Crystal record: TaCoNi (Cmcm)

The starting structure is a calculated one from the Alexandria database (agm003603862).

Method
r2SCAN: meta-GGA DFT (our DFT code), gave the structure
HSE06: hybrid DFT (our DFT code), relaxed for itself
PBEsol: plane-wave DFT (our DFT code), relaxed for itself

Computing times, on virtual CPUs of a shared AMD EPYC server
Method | k-points | One run
r2SCAN (our DFT code) | 11×11×8 | 65 s on 1 CPU
r2SCAN (VASP) | 11×11×8 | not given
PBEsol (our DFT code) | 11×11×8 | 45 s on 1 CPU
r2SCAN+rVV10 (our DFT code) | 11×11×8 | 63 s on 1 CPU
HSE06 (our DFT code) | 9×9×7 | 51 s on 6 CPUs
HISS (our DFT code) | 9×9×7 | 57 s on 6 CPUs
RPA@r2SCAN (VASP) | n/a | not given
PBEsol+DMFT (w2dynamics) | 12×12×8 | not given
One run is the wall time to compute the 6-atom cell from scratch, at fixed geometry with those k-points, plus any analysis of its bands, orbitals and charges, which differs between methods. The RPA's time for a cell covers about twenty starts of its program, on the primitive cell and several k-meshes, which count as one run. DMFT's k-points and times are for primitive cells, which can have fewer atoms, and one run covers its bands and all the iterations of its loop.

The properties listed below are for a state with no moment on Co or Ni. HSE06 tends to make a metal's bands too wide and its moments too large, so a GGA is often nearer to measurement. The density of states is a broadened average over interpolated bands, and can be 20% or more from the value at the Fermi level itself.

Structure
The crystal is orthorhombic (Cmcm). Its primitive cell in extended XYZ format, in Å:
6
Lattice="1.9358 -4.1472 0 1.9358 4.1472 0 0 0 4.759" pbc="T T T"
Co 1.936 0.834 1.19
Co 1.936 -0.834 3.569
Ni 0 0 0
Ni 0 0 2.379
Ta 1.936 -1.707 1.19
Ta 1.936 1.707 3.569

Properties
Formation energy (eV/atom): r2SCAN gives −0.186, HSE06 gives −0.013, PBEsol gives −0.297
Volume per atom (Å³): r2SCAN gives 12.74, HSE06 gives 12.65, PBEsol gives 12.61
Bulk modulus (GPa): HSE06 gives 252, PBEsol gives 253
Density of states at E_F (states/eV per atom): r2SCAN gives 0.72, HSE06 gives 0.42, PBEsol gives 0.74
Shear modulus (GPa): HSE06 gives 98, PBEsol gives 95
Debye temperature from elasticity (K): HSE06 gives 393, PBEsol gives 386

It has no band gap in r2SCAN, and the states at the Fermi level are mainly Ni d and Co d. It has none in HSE06 or HISS either. Dynamical mean-field theory (PBEsol+DMFT in w2dynamics; U = 7.3 eV and J = 0.88 eV on Co d; U = 8.5 eV and J = 0.93 eV on Ni d) describes the paramagnet at 600 K. Such results depend on U and J. The paramagnet is a Fermi liquid. It has a mass enhancement of 1.3 and no large unscreened d moment.

Stability
At 0 K, PBEsol finds no imaginary vibration at the zone centre. The RPA's numerical error is about 5 meV per atom in a crystal with a clear gap and 15 in one without, or at times three times that, so it doesn't resolve smaller differences. Its formation energies count from magnetic elements whose own energies can be 0.1 to 0.2 eV per atom off. In RPA@r2SCAN (VASP), at the r2SCAN geometry, this crystal's formation energy from the elements is −0.188 eV/atom.